Relaxed structures from a DFT study of Sn on Si's site in Si2ON2 (Cmc21)

They can include metastable forms and reference structures, such as a clean host or a free molecule. Learned potentials proposed many of the starting structures, and made any amorphous part.

A periodic cell (N32O16Si31Sn, charge +1, net moment 1 μB), relaxed in HSE06:
80
Lattice="8.8846 -5.5009 0 -8.8846 -5.5009 0 0 -5.5009 -9.712" pbc="T T T"
Si -5.946 -12.748 -9.693
Si 7.157 -10.298 -9.665
O -4.36 -12.57 -9.554
O 4.339 -12.605 -9.608
Si 1.497 -9.984 -9.642
O -0.074 -9.72 -9.601
O -0.2 -15.823 -9.231
N -2.532 -14.457 -8.957
N -1.87 -11.713 -8.97
N 1.966 -11.512 -8.964
N 6.678 -11.745 -8.893
N -2.612 -8.995 -8.942
N 2.402 -8.725 -8.918
N -6.084 -10.068 -8.814
N -6.56 -11.408 -8.738
Si -1.506 -11.864 -7.292
Si 1.646 -11.864 -7.301
Si 6.011 -9.085 -7.279
Si 2.848 -9.024 -7.264
Si -1.614 -6.364 -7.295
Si -5.944 -9.303 -7.213
Si -2.85 -9.137 -7.235
O -0.024 -6.711 -7.193
Si 1.535 -6.296 -7.23
O 0.073 -12.21 -7.104
O 4.422 -9.347 -7.073
O -4.384 -9.494 -6.833
N 2.553 -13.173 -6.627
N 1.981 -10.342 -6.553
N -2.454 -13.087 -6.532
N -1.86 -10.356 -6.538
N 6.912 -10.353 -6.523
N -2.468 -7.626 -6.504
N 2.441 -7.552 -6.492
N 1.853 -4.828 -6.409
Si -1.518 -10.205 -4.856
Si 1.612 -10.182 -4.878
Si -6.014 -7.467 -4.899
Si -2.864 -7.476 -4.851
Si 2.886 -7.387 -4.866
Si 6.015 -7.412 -4.871
Si -1.627 -4.686 -4.852
Si 1.494 -4.642 -4.783
O 0.045 -9.855 -4.615
O -4.444 -7.186 -4.622
O 4.449 -7.02 -4.641
O -0.069 -4.345 -4.51
N 1.966 -11.71 -4.152
N 2.56 -8.918 -4.178
N -1.92 -11.707 -4.101
N -2.451 -8.971 -4.095
N 6.323 -8.942 -4.12
N -1.977 -6.203 -4.101
N 1.91 -6.165 -4.108
N -6.438 -8.926 -4.031
Si 2.885 -9.098 -2.521
Si -7.343 -6.284 -2.458
Si 1.512 -6.32 -2.503
Si -2.906 -3.593 -2.45
Si -2.812 -9.109 -2.431
Si 7.318 -6.376 -2.427
Si -1.617 -6.323 -2.438
Si 2.933 -3.51 -2.386
O -0.003 -12.225 -2.216
O -4.4 -9.355 -2.169
O 4.418 -9.406 -2.175
O -0.02 -6.533 -2.149
N 1.811 -10.215 -1.862
N 2.499 -7.522 -1.784
N -1.973 -10.384 -1.652
N -2.406 -7.623 -1.67
N 6.372 -7.608 -1.669
N -2.028 -4.846 -1.676
N -6.404 -7.515 -1.633
N 2.206 -4.951 -1.513
Si 2.987 -6.549 -0.483
Sn 1.219 -9.172 -0.159
Si -2.805 -7.449 -0.011
Si -1.643 -4.683 -0.017
Si -2.95 -1.999 -0.012

A periodic cell (N32O16Si31Sn, charge +2), relaxed in DD-RSH-CAM:
80
Lattice="8.8846 -5.5009 0 -8.8846 -5.5009 0 0 -5.5009 -9.712" pbc="T T T"
Si 7.126 -10.102 -9.681
Si 2.876 -7.328 -9.679
O -4.465 -12.509 -9.564
Si 1.506 -10.09 -9.608
O -0.046 -9.827 -9.625
O -0.293 -15.052 -9.276
N -1.965 -11.65 -8.959
N -2.528 -8.881 -8.954
N 6.17 -8.897 -8.954
N 1.976 -11.615 -8.93
N 6.854 -11.625 -8.945
N 2.406 -8.82 -8.9
N -6.733 -11.468 -8.782
N -6.079 -10.096 -8.755
Si 1.615 -11.93 -7.276
Si -1.536 -11.813 -7.299
Si -2.813 -9.06 -7.259
Si 5.954 -9.023 -7.26
Si -1.609 -6.276 -7.29
Si -5.912 -9.366 -7.168
Si 2.83 -9.086 -7.237
O -0.034 -6.589 -7.156
Si 1.534 -6.337 -7.195
O 0.033 -12.173 -7.14
O 4.394 -9.313 -6.989
O -4.343 -9.417 -6.891
N -6.405 -7.767 -6.607
N -2.481 -13.028 -6.533
N 1.995 -10.418 -6.538
N -1.849 -10.291 -6.544
N 6.893 -10.28 -6.529
N 2.383 -7.624 -6.477
N -2.466 -7.545 -6.525
N 1.99 -4.951 -6.328
Si 1.611 -10.26 -4.879
Si -1.51 -10.161 -4.865
Si -6.021 -7.572 -4.906
Si 2.885 -7.451 -4.87
Si -2.876 -7.436 -4.87
Si 6.02 -7.373 -4.87
Si -1.618 -4.659 -4.86
O -4.465 -7.284 -4.667
O 4.436 -7.094 -4.652
Si 1.526 -4.759 -4.733
O 0.065 -9.924 -4.608
O -0.038 -4.477 -4.56
N 1.964 -11.809 -4.188
N 2.562 -8.984 -4.177
N -1.961 -11.637 -4.098
N -2.397 -8.9 -4.1
N 6.42 -8.873 -4.112
N -2.065 -6.139 -4.093
N -6.443 -9.017 -3.999
N 1.934 -6.28 -4.006
Si 2.961 -9.151 -2.566
Si -2.814 -9.05 -2.451
Si -7.306 -6.438 -2.525
Si -2.821 -3.502 -2.453
Si 1.438 -6.458 -2.431
Si -1.689 -6.279 -2.436
Si 7.34 -6.284 -2.443
Si 2.95 -3.624 -2.373
O 0.018 -12.102 -2.231
O -4.381 -9.383 -2.208
O 4.485 -9.192 -2.208
O -0.098 -6.518 -2.167
N 2.035 -10.407 -1.941
N -1.937 -10.293 -1.661
N -2.495 -7.56 -1.66
N 6.479 -7.54 -1.672
N -2.043 -4.796 -1.668
N 2.276 -7.756 -1.56
N -6.47 -7.663 -1.614
N 2.26 -5.109 -1.474
Si 3.001 -6.581 -0.465
Sn 1.408 -9.535 -0.309
Si -2.913 -7.376 -0.003
O 4.444 -6.973 -0.03
Si -1.643 -4.646 -0.017
Si -2.843 -1.883 -0.037

A periodic cell (N32O16Si31Sn), relaxed in DD-RSH-CAM:
80
Lattice="8.8846 -5.5009 0 -8.8846 -5.5009 0 0 -5.5009 -9.712" pbc="T T T"
Si -2.947 -12.904 -9.709
Si -1.573 -10.193 -9.696
Si 7.141 -10.126 -9.675
Si -2.817 -7.423 -9.707
O -4.513 -12.556 -9.56
O 4.513 -12.539 -9.575
O 0.007 -9.945 -9.489
O -0.279 -15.077 -9.361
N 1.991 -11.698 -8.955
N 2.519 -8.997 -8.957
N 2.694 -14.335 -8.883
N -2.008 -11.682 -8.935
N 6.931 -11.665 -8.928
N -2.454 -8.921 -8.931
N 6.169 -8.925 -8.938
N 1.868 -6.365 -8.902
Si 1.581 -11.856 -7.294
Si -1.565 -11.832 -7.282
Si -2.816 -9.067 -7.255
Si 2.846 -9.1 -7.274
Si -1.577 -6.29 -7.261
Si -5.928 -9.064 -7.235
Si 5.951 -9.055 -7.248
Si 1.562 -6.359 -7.246
O 0.006 -12.143 -7.109
O -4.372 -9.358 -6.96
O -0.014 -6.54 -6.976
O 4.401 -9.345 -6.948
N -2.471 -13.067 -6.508
N 2.494 -13.084 -6.511
N 1.943 -10.351 -6.538
N -6.867 -10.341 -6.541
N -1.914 -10.324 -6.511
N 6.874 -10.306 -6.511
N -2.445 -7.564 -6.504
N 2.45 -7.606 -6.513
Si 1.589 -10.199 -4.87
Si -6.002 -7.459 -4.863
Si 2.893 -7.44 -4.876
Si -1.572 -4.675 -4.857
Si 1.585 -4.704 -4.876
Si -1.547 -10.175 -4.841
Si -2.855 -7.426 -4.845
Si 6.037 -7.418 -4.843
O 0.01 -4.436 -4.682
O 0.025 -9.907 -4.615
O -4.433 -7.185 -4.63
O 4.461 -7.148 -4.646
N 1.958 -11.724 -4.152
N -1.966 -11.662 -4.076
N -6.42 -8.952 -4.104
N -2.438 -8.916 -4.081
N 2.523 -8.943 -4.149
N 6.461 -8.906 -4.08
N -1.987 -6.16 -4.078
N 1.985 -6.198 -4.102
Si 2.926 -9.068 -2.5
Si -7.307 -6.363 -2.503
Si -2.883 -9.063 -2.431
Si 1.577 -6.354 -2.438
Si -1.577 -6.33 -2.418
Si 7.309 -6.302 -2.411
Si -2.816 -3.564 -2.421
Si 2.85 -3.599 -2.442
O 0.004 -12.042 -2.207
O -4.458 -9.332 -2.243
O 4.49 -9.311 -2.232
O -0.001 -6.62 -2.235
N 2.018 -10.351 -1.886
N -6.466 -7.618 -1.68
N 2.474 -7.612 -1.664
N 1.977 -4.863 -1.669
N -2.04 -10.332 -1.641
N -2.486 -7.575 -1.649
N 6.483 -7.589 -1.646
N -1.959 -4.834 -1.648
Si 2.955 -7.384 -0.011
Si 1.582 -4.717 -0.003
Sn -7.396 -4.616 -0.018
Si 2.828 -1.991 -0.012

A periodic cell (N32O16Si31Sn, charge -1, net moment 1 μB), relaxed in DD-RSH-CAM:
80
Lattice="8.8846 -5.5009 0 -8.8846 -5.5009 0 0 -5.5009 -9.712" pbc="T T T"
Si -2.998 -12.881 -9.693
Si -1.56 -10.193 -9.684
Si -2.831 -7.434 -9.699
O 4.489 -12.611 -9.634
O -4.552 -12.5 -9.569
Si 7.114 -10.112 -9.55
O 0.024 -9.966 -9.491
N 2.006 -11.714 -8.98
N 2.516 -8.977 -8.982
N 1.801 -6.302 -8.969
N 2.634 -14.389 -8.931
N -2.023 -11.675 -8.923
N 6.825 -11.672 -8.882
N -2.435 -8.923 -8.918
N 6.062 -8.904 -8.927
O -0.426 -15.173 -8.816
Si 1.594 -11.869 -7.32
Si -1.561 -11.826 -7.275
Si -5.956 -9.097 -7.303
Si 2.822 -9.078 -7.298
Si 1.524 -6.332 -7.316
Si -2.826 -9.069 -7.248
Si 5.92 -9.032 -7.225
Si -1.605 -6.281 -7.244
O 0.012 -12.125 -7.122
O -4.386 -9.366 -7.007
O -0.044 -6.539 -6.972
O 4.37 -9.297 -6.914
N -6.866 -10.357 -6.553
N 1.95 -10.358 -6.569
N -2.458 -13.054 -6.488
N 2.498 -13.109 -6.546
N -1.921 -10.322 -6.491
N 6.809 -10.309 -6.479
N -2.448 -7.576 -6.479
N 2.411 -7.589 -6.548
Si 1.616 -10.22 -4.893
Si -6 -7.497 -4.899
Si 2.89 -7.45 -4.913
Si -1.574 -4.668 -4.854
Si 1.592 -4.73 -4.899
Si -1.527 -10.163 -4.825
Si -2.849 -7.43 -4.824
Si 6.051 -7.39 -4.823
O 4.463 -7.142 -4.677
O 0.015 -4.459 -4.702
O 0.051 -9.912 -4.631
O -4.432 -7.222 -4.632
N 1.958 -11.761 -4.205
N 2.559 -8.963 -4.181
N -6.402 -8.987 -4.123
N 6.52 -8.868 -4.07
N 1.981 -6.223 -4.119
N -2.005 -6.143 -4.06
N -1.968 -11.629 -4.031
N -2.395 -8.902 -4.043
Si 2.989 -9.1 -2.525
Si -7.218 -6.362 -2.528
Si 1.582 -6.384 -2.456
Si 2.87 -3.631 -2.455
Si -2.852 -9.06 -2.389
Si -1.58 -6.321 -2.405
Si 7.373 -6.256 -2.367
Si -2.743 -3.519 -2.414
O -4.429 -9.366 -2.254
O 4.568 -9.189 -2.269
O 0.073 -11.973 -2.246
O -0.004 -6.622 -2.247
N 2.301 -10.466 -1.901
N -6.466 -7.667 -1.704
N 2.469 -7.646 -1.704
N 1.993 -4.893 -1.685
N -1.973 -10.292 -1.562
N -2.502 -7.551 -1.627
N 6.571 -7.564 -1.614
N -1.935 -4.818 -1.638
Sn 1.234 -10.013 -0.174
Si 2.925 -7.451 -0.039
Si 1.605 -4.725 -0.018
Si 2.78 -1.932 -0.03

A periodic cell (N32O16Si31Sn, charge -2), relaxed in DD-RSH-CAM:
80
Lattice="8.8846 -5.5009 0 -8.8846 -5.5009 0 0 -5.5009 -9.712" pbc="T T T"
Si -2.925 -12.93 -9.7
Si -1.596 -10.185 -9.703
O 4.43 -12.652 -9.61
O -4.501 -12.624 -9.541
Si 7.383 -10.172 -9.548
O -0.008 -9.939 -9.526
N 1.975 -11.679 -8.979
N 6.842 -11.724 -8.976
N -2.483 -8.936 -8.955
N 2.469 -8.948 -8.988
N 1.844 -6.268 -8.955
N -2.534 -14.399 -8.932
N 2.497 -14.368 -8.926
N -2.014 -11.672 -8.939
O 8.385 -10.275 -8.146
Si -1.397 -6.1 -7.364
Si -1.584 -11.799 -7.282
Si 1.583 -11.832 -7.314
Si -5.99 -9.077 -7.309
Si 2.855 -9.057 -7.321
Si 6.001 -9.055 -7.252
Si -2.825 -8.99 -7.268
Si 1.547 -6.337 -7.296
O -0.001 -12.073 -7.117
O -4.407 -9.293 -7.059
O 4.418 -9.287 -7.09
O 0.038 -6.727 -6.853
N 1.982 -10.33 -6.562
N 2.502 -7.569 -6.55
N -2.451 -13.052 -6.497
N 2.463 -13.087 -6.543
N -6.854 -10.349 -6.531
N -1.962 -10.3 -6.516
N -2.397 -7.514 -6.541
N 6.696 -10.352 -6.396
Si -1.55 -10.152 -4.853
Si 1.609 -10.194 -4.892
Si -5.998 -7.465 -4.9
Si -2.829 -7.41 -4.904
Si 2.896 -7.431 -4.902
Si 1.573 -4.705 -4.894
Si 6.048 -7.4 -4.835
Si -1.61 -4.684 -4.839
O 0.037 -9.916 -4.664
O -4.426 -7.206 -4.681
O -0.009 -4.449 -4.699
O 4.466 -7.141 -4.65
N 1.976 -11.722 -4.182
N 2.524 -8.933 -4.164
N -1.97 -11.634 -4.071
N -6.428 -8.949 -4.118
N -2.416 -8.894 -4.077
N 6.479 -8.88 -4.064
N -2.007 -6.16 -4.05
N 1.985 -6.196 -4.113
Si 2.908 -9.088 -2.494
Si -7.272 -6.332 -2.511
Si 1.57 -6.343 -2.456
Si 2.868 -3.586 -2.456
Si -2.845 -9.074 -2.41
Si -1.595 -6.322 -2.411
Si 7.321 -6.268 -2.393
Si -2.82 -3.538 -2.424
O 0.024 -12.047 -2.26
O -4.438 -9.334 -2.269
O 4.489 -9.266 -2.259
O -0.01 -6.584 -2.236
N 2.089 -10.38 -1.863
N -6.447 -7.61 -1.702
N 2.428 -7.615 -1.694
N 6.473 -7.57 -1.66
N -1.98 -4.823 -1.652
N 1.982 -4.85 -1.691
N -1.996 -10.314 -1.605
N -2.48 -7.568 -1.642
Sn 1.05 -10.006 -0.095
Si 2.864 -7.442 -0.029
Si 1.573 -4.691 -0.027
Si -2.88 -1.942 -0.015
Si 2.798 -1.912 -0.023

A periodic cell (N32O16Si31Sn, charge -3, net moment 1 μB), relaxed in DD-RSH-CAM:
80
Lattice="8.8846 -5.5009 0 -8.8846 -5.5009 0 0 -5.5009 -9.712" pbc="T T T"
Si -1.58 -10.245 -9.684
Si -2.833 -7.488 -9.702
O 4.501 -12.603 -9.618
O -4.531 -12.501 -9.583
Si 7.309 -10.21 -9.552
O 0.006 -9.967 -9.501
N 6.152 -8.968 -9.081
N -7.083 -11.664 -8.974
N 2.064 -11.635 -8.982
N 2.478 -8.879 -8.997
N 2.651 -14.363 -8.931
N 6.883 -11.782 -8.924
N -1.988 -11.748 -8.944
N -2.485 -9.001 -8.937
O 7.856 -9.956 -7.884
Si -1.515 -11.882 -7.296
Si 1.667 -11.792 -7.323
Si 6.195 -9.199 -7.336
Si -5.94 -9.058 -7.311
Si 2.949 -9.001 -7.339
Si 1.541 -6.276 -7.33
Si -1.528 -6.127 -7.272
Si -2.806 -9.078 -7.246
O 0.084 -12.042 -7.147
O 4.509 -9.176 -7.124
O -4.38 -9.346 -6.975
O 0.008 -6.569 -6.905
N 2.061 -10.287 -6.569
N 2.479 -7.526 -6.567
N -2.284 -13.187 -6.508
N 2.524 -13.055 -6.541
N -1.945 -10.394 -6.52
N -6.876 -10.291 -6.542
N -2.354 -7.619 -6.505
N 6.428 -10.55 -6.232
Si -1.537 -10.22 -4.859
Si 1.642 -10.159 -4.908
Si -2.814 -7.47 -4.877
Si 6.086 -7.485 -4.884
Si -5.986 -7.441 -4.889
Si 2.913 -7.392 -4.929
Si 1.538 -4.674 -4.907
Si -1.672 -4.767 -4.797
O 0.051 -9.937 -4.703
O 4.504 -7.154 -4.742
O -0.06 -4.478 -4.741
O -4.407 -7.25 -4.646
N 2.022 -11.671 -4.172
N 2.53 -8.883 -4.168
N -1.953 -11.711 -4.095
N -2.417 -8.971 -4.081
N -6.489 -8.904 -4.112
N 2.012 -6.151 -4.118
N 6.456 -8.937 -4.031
N -1.965 -6.252 -4.005
Si 2.896 -9.05 -2.491
Si -7.301 -6.277 -2.507
Si 1.609 -6.307 -2.451
Si 2.838 -3.529 -2.454
Si -2.865 -9.118 -2.416
Si -1.56 -6.378 -2.379
Si 7.307 -6.322 -2.411
Si -2.832 -3.592 -2.395
O 0.011 -12.083 -2.313
O -4.472 -9.308 -2.299
O 4.469 -9.329 -2.237
O 0.035 -6.592 -2.22
N 1.949 -10.277 -1.883
N -2.484 -7.607 -1.659
N -6.456 -7.542 -1.706
N 2.529 -7.544 -1.711
N 1.965 -4.798 -1.688
N -2.046 -10.383 -1.639
N 6.499 -7.633 -1.64
N -1.974 -4.875 -1.632
Sn 0.909 -9.725 -0.167
Si -2.985 -7.452 -0.018
Si 2.937 -7.423 -0.022
Si 1.603 -4.654 -0.012
Si 2.761 -1.811 -0.019

A periodic cell (N32O16Si31Sn, charge -4), relaxed in DD-RSH-CAM:
80
Lattice="8.8846 -5.5009 0 -8.8846 -5.5009 0 0 -5.5009 -9.712" pbc="T T T"
Si -1.555 -10.264 -9.684
Si -2.821 -7.507 -9.69
Si 2.791 -7.324 -9.704
O -4.487 -12.529 -9.609
O 4.507 -12.676 -9.543
Si 7.367 -10.231 -9.529
O 0.03 -9.98 -9.504
N 6.166 -8.998 -9.074
N 2.515 -14.349 -8.952
N 2.096 -11.621 -8.971
N 2.535 -8.918 -8.995
N -1.972 -11.762 -8.941
N -2.457 -9.022 -8.938
N -1.975 -6.304 -8.921
N 1.848 -6.246 -8.946
O 7.839 -9.968 -7.82
Si -6.002 -9.072 -7.353
Si 1.546 -6.293 -7.354
Si -1.514 -11.894 -7.293
Si 1.678 -11.789 -7.32
Si 6.211 -9.226 -7.332
Si -2.83 -9.096 -7.258
Si 2.962 -9.005 -7.327
Si -1.512 -6.143 -7.263
O 0.088 -12.02 -7.147
O -4.416 -9.345 -7.059
O 4.523 -9.176 -7.101
O 0.011 -6.59 -6.885
N -2.262 -13.209 -6.502
N 2.502 -13.064 -6.531
N -1.975 -10.414 -6.516
N -6.885 -10.303 -6.54
N 2.074 -10.295 -6.55
N -2.369 -7.645 -6.507
N 2.477 -7.543 -6.545
N -2.476 -5.085 -6.217
Si -1.544 -10.232 -4.86
Si 1.645 -10.157 -4.889
Si -2.832 -7.483 -4.882
Si 6.098 -7.506 -4.884
Si -6.013 -7.432 -4.876
Si 2.926 -7.394 -4.926
Si 1.541 -4.677 -4.914
Si -1.676 -4.791 -4.793
O 0.044 -9.934 -4.719
O 4.522 -7.164 -4.743
O -0.065 -4.5 -4.737
O -4.424 -7.26 -4.65
N 2.54 -8.878 -4.16
N -1.937 -11.734 -4.103
N 2.02 -11.655 -4.125
N -2.432 -8.986 -4.087
N -6.512 -8.894 -4.105
N 2.05 -6.134 -4.124
N 6.455 -8.958 -4.023
N -1.978 -6.273 -4.002
Si 2.897 -9.042 -2.481
Si 1.661 -6.279 -2.461
Si -2.864 -9.134 -2.416
Si -1.533 -6.392 -2.386
Si 7.293 -6.339 -2.409
Si -7.325 -6.222 -2.434
Si -2.842 -3.622 -2.387
Si 2.832 -3.489 -2.449
O -0.007 -12.097 -2.292
O -4.475 -9.269 -2.309
O 0.073 -6.523 -2.307
O 4.462 -9.399 -2.231
N 1.845 -10.178 -1.865
N 2.655 -7.479 -1.752
N -2.087 -10.418 -1.652
N -2.44 -7.629 -1.661
N -6.446 -7.508 -1.692
N 1.985 -4.774 -1.685
N 6.474 -7.653 -1.64
N -1.961 -4.894 -1.63
Sn 0.627 -9.126 -0.417
Si -2.951 -7.484 -0.019
Si 2.929 -7.431 -0.017
Si 1.634 -4.655 -0.008

A periodic cell (N32O16Si31Sn, charge +1, net moment 1 μB), relaxed in DD-RSH-CAM:
80
Lattice="8.8846 -5.5009 0 -8.8846 -5.5009 0 0 -5.5009 -9.712" pbc="T T T"
Si -1.568 -10.182 -9.707
O 4.509 -12.531 -9.569
O -4.515 -12.652 -9.535
O 0.001 -9.946 -9.492
O -0.323 -15.054 -9.332
N 1.987 -11.695 -8.954
N 2.484 -8.993 -8.965
N -2.638 -14.403 -8.927
N 2.687 -14.325 -8.877
N -2.007 -11.682 -8.935
N 6.923 -11.686 -8.927
N -2.466 -8.934 -8.932
N 1.872 -6.344 -8.906
Si 1.587 -11.855 -7.292
Si -1.558 -11.822 -7.273
Si -2.825 -9.071 -7.253
Si 2.831 -9.098 -7.293
Si -1.567 -6.309 -7.252
Si -5.93 -9.06 -7.228
Si 5.969 -9.061 -7.156
Si 1.575 -6.356 -7.246
O 0.006 -12.14 -7.113
O 4.418 -9.364 -7.087
O -4.376 -9.363 -6.958
O -0.006 -6.55 -6.991
N -2.462 -13.067 -6.498
N 2.496 -13.081 -6.507
N 1.958 -10.351 -6.536
N -6.869 -10.34 -6.54
N -1.916 -10.325 -6.512
N 6.896 -10.312 -6.501
N -2.449 -7.568 -6.506
N 2.472 -7.606 -6.52
Si 1.592 -10.198 -4.869
Si -5.999 -7.453 -4.859
Si 2.895 -7.442 -4.874
Si 1.599 -4.701 -4.872
Si -1.54 -10.169 -4.844
Si -2.858 -7.424 -4.846
Si 6.039 -7.414 -4.825
Si -1.548 -4.68 -4.839
O 4.465 -7.153 -4.652
O 0.025 -4.426 -4.666
O 0.027 -9.9 -4.622
O -4.429 -7.171 -4.624
N -1.959 -11.661 -4.082
N 1.952 -11.722 -4.148
N -6.402 -8.951 -4.103
N -2.443 -8.918 -4.083
N 2.529 -8.945 -4.15
N 6.457 -8.915 -4.083
N -1.974 -6.166 -4.081
N 1.99 -6.199 -4.106
Si 2.917 -9.068 -2.498
Si -7.317 -6.356 -2.501
Si -2.892 -9.065 -2.444
Si 1.586 -6.355 -2.443
Si -1.557 -6.331 -2.429
Si 7.306 -6.328 -2.426
Si -2.833 -3.579 -2.425
Si 2.848 -3.597 -2.44
O -0.005 -12.046 -2.193
O -4.456 -9.326 -2.212
O 4.479 -9.334 -2.226
O 0.009 -6.629 -2.229
N 1.985 -10.337 -1.882
N -2.051 -10.348 -1.653
N -6.469 -7.61 -1.684
N -2.481 -7.574 -1.659
N 2.478 -7.611 -1.662
N 6.471 -7.602 -1.651
N 1.974 -4.862 -1.675
N -1.968 -4.847 -1.651
Si 2.95 -7.377 -0.012
Si -2.956 -7.314 -0.05
Si 1.572 -4.723 -0.013
Si 7.18 -4.717 -0.011
Sn -7.409 -4.595 -0.013
Si 2.792 -1.996 -0.018
Si -2.837 -1.946 -0.002

A periodic cell (N32O16Si31Sn, charge +1, net moment 1 μB), relaxed in DD-RSH-CAM:
80
Lattice="8.8846 -5.5009 0 -8.8846 -5.5009 0 0 -5.5009 -9.712" pbc="T T T"
Si -5.969 -12.782 -9.679
O 4.38 -12.57 -9.693
Si 7.141 -10.27 -9.672
O -4.388 -12.624 -9.585
Si 1.501 -10.021 -9.633
O -0.066 -9.801 -9.606
O -0.209 -15.793 -9.33
N -1.931 -11.685 -8.957
N 1.992 -11.538 -8.955
N -2.518 -14.431 -8.942
N 6.682 -11.713 -8.88
N -2.571 -8.954 -8.936
N 2.39 -8.76 -8.904
N -6.069 -10.117 -8.778
N -6.582 -11.458 -8.721
Si 1.643 -11.883 -7.3
Si -1.518 -11.839 -7.294
Si 6.007 -9.059 -7.273
Si 2.844 -9.042 -7.254
Si -1.619 -6.332 -7.285
Si -5.93 -9.334 -7.198
Si -2.833 -9.103 -7.237
O -0.034 -6.628 -7.184
Si 1.535 -6.315 -7.213
O 0.061 -12.147 -7.148
O 4.423 -9.286 -7.083
O -4.367 -9.421 -6.869
N -6.38 -7.71 -6.612
N -2.438 -13.07 -6.523
N 2.017 -10.377 -6.539
N -1.877 -10.338 -6.53
N 6.885 -10.334 -6.51
N -2.445 -7.606 -6.495
N 2.394 -7.592 -6.472
N 1.92 -4.878 -6.375
Si -1.521 -10.196 -4.855
Si 1.616 -10.21 -4.875
Si -6.026 -7.496 -4.894
Si -2.87 -7.469 -4.852
Si 2.877 -7.415 -4.864
Si 6.017 -7.408 -4.868
Si -1.628 -4.684 -4.848
Si 1.506 -4.678 -4.772
O -4.455 -7.253 -4.661
O 4.442 -7.095 -4.672
O 0.049 -9.922 -4.641
O -0.06 -4.425 -4.554
N 2.537 -8.933 -4.165
N -1.964 -11.678 -4.093
N 1.989 -11.724 -4.136
N -2.42 -8.946 -4.084
N 6.377 -8.916 -4.106
N -2.027 -6.181 -4.086
N 1.938 -6.185 -4.082
N -6.466 -8.942 -4.018
Si 2.901 -9.096 -2.525
Si -7.333 -6.294 -2.452
Si 1.5 -6.337 -2.491
Si -2.826 -9.085 -2.432
Si -1.633 -6.305 -2.434
Si 7.311 -6.34 -2.429
Si -2.875 -3.562 -2.446
Si 2.916 -3.519 -2.381
O -0.008 -12.122 -2.253
O -4.412 -9.288 -2.209
O 4.443 -9.306 -2.216
O -0.038 -6.486 -2.192
N 1.892 -10.247 -1.85
N 2.449 -7.554 -1.751
N -2.402 -7.609 -1.658
N 6.436 -7.602 -1.656
N -2.046 -4.835 -1.662
N -2.034 -10.375 -1.646
N -6.457 -7.551 -1.612
N 2.218 -4.977 -1.504
Si 2.997 -6.558 -0.488
Sn 1.287 -9.242 -0.166
Si -2.828 -7.438 -0.007
Si -1.647 -4.674 -0.011
Si -2.917 -1.968 -0.018
